Relaxed structures: AlBNP

In AlBNP, one Al atom in 9 was replaced by Si, Ti or Pb. All runs used one cell of 36 atoms, in which the atoms and the lattice relaxed.

Si substituting for Al in AlBNP (P-6m2), 1 in 9, spin-polarized, relaxed in PBE+D3(BJ):
{"group": "R3m", "cell": {"a": 9.446, "c": 19.007}, "sites": [["Al", "3a", 0, 0, 0.5002], ["Al", "3a", 0, 0, 0.8338], ["Al", "18c", 0.0015, 0.3339, 0.1666], ["B", "3a", 0, 0, 0.333], ["B", "3a", 0, 0, 0.6677], ["B", "3a", 0, 0, 0.9999], ["B", "18c", 0, 0.3332, 0.3334], ["N", "9b", 0.2089, 0.1045, 0.1662], ["N", "9b", 0.2221, 0.4442, 0.1668], ["N", "9b", 0.2222, 0.4444, 0.5002], ["P", "9b", 0.111, 0.2221, 0.6674], ["P", "9b", 0.1111, 0.5555, 0.665], ["P", "9b", 0.1111, 0.2221, 0.3342], ["Si", "3a", 0, 0, 0.1656]]}

Ti substituting for Al in AlBNP (P-6m2), 1 in 9, spin-polarized, relaxed in PBE+D3(BJ):
{"group": "R3m", "cell": {"a": 9.488, "c": 18.991}, "sites": [["Al", "3a", 0, 0, 0.5013], ["Al", "3a", 0, 0, 0.8341], ["Al", "18c", 0.0013, 0.336, 0.1686], ["B", "3a", 0, 0, 0.0054], ["B", "3a", 0, 0, 0.3324], ["B", "3a", 0, 0, 0.6674], ["B", "18c", 0, 0.3337, 0.9998], ["N", "9b", 0.2217, 0.1109, 0.8355], ["N", "9b", 0.2219, 0.111, 0.5013], ["N", "9b", 0.222, 0.4439, 0.8304], ["P", "9b", 0.1103, 0.5551, 0.6682], ["P", "9b", 0.1109, 0.2219, 0.3326], ["P", "9b", 0.111, 0.2219, 0.6681], ["Ti", "3a", 0, 0, 0.1405]]}

Pb substituting for Al in AlBNP (P-6m2), 1 in 9, relaxed in PBE+D3(BJ):
{"group": "R3m", "cell": {"a": 9.55, "c": 19.446}, "sites": [["Al", "3a", 0, 0, 0.5001], ["Al", "3a", 0, 0, 0.8329], ["Al", "18c", 0.0023, 0.341, 0.1689], ["B", "3a", 0, 0, 0.0022], ["B", "3a", 0, 0, 0.3325], ["B", "3a", 0, 0, 0.669], ["B", "18c", 0.0003, 0.3336, 0.999], ["N", "9b", 0.2106, 0.4211, 0.835], ["N", "9b", 0.2205, 0.1102, 0.8352], ["N", "9b", 0.2215, 0.1107, 0.5005], ["P", "9b", 0.1095, 0.5547, 0.66], ["P", "9b", 0.111, 0.222, 0.3329], ["P", "9b", 0.1111, 0.2222, 0.6675], ["Pb", "3a", 0, 0, 0.14]]}
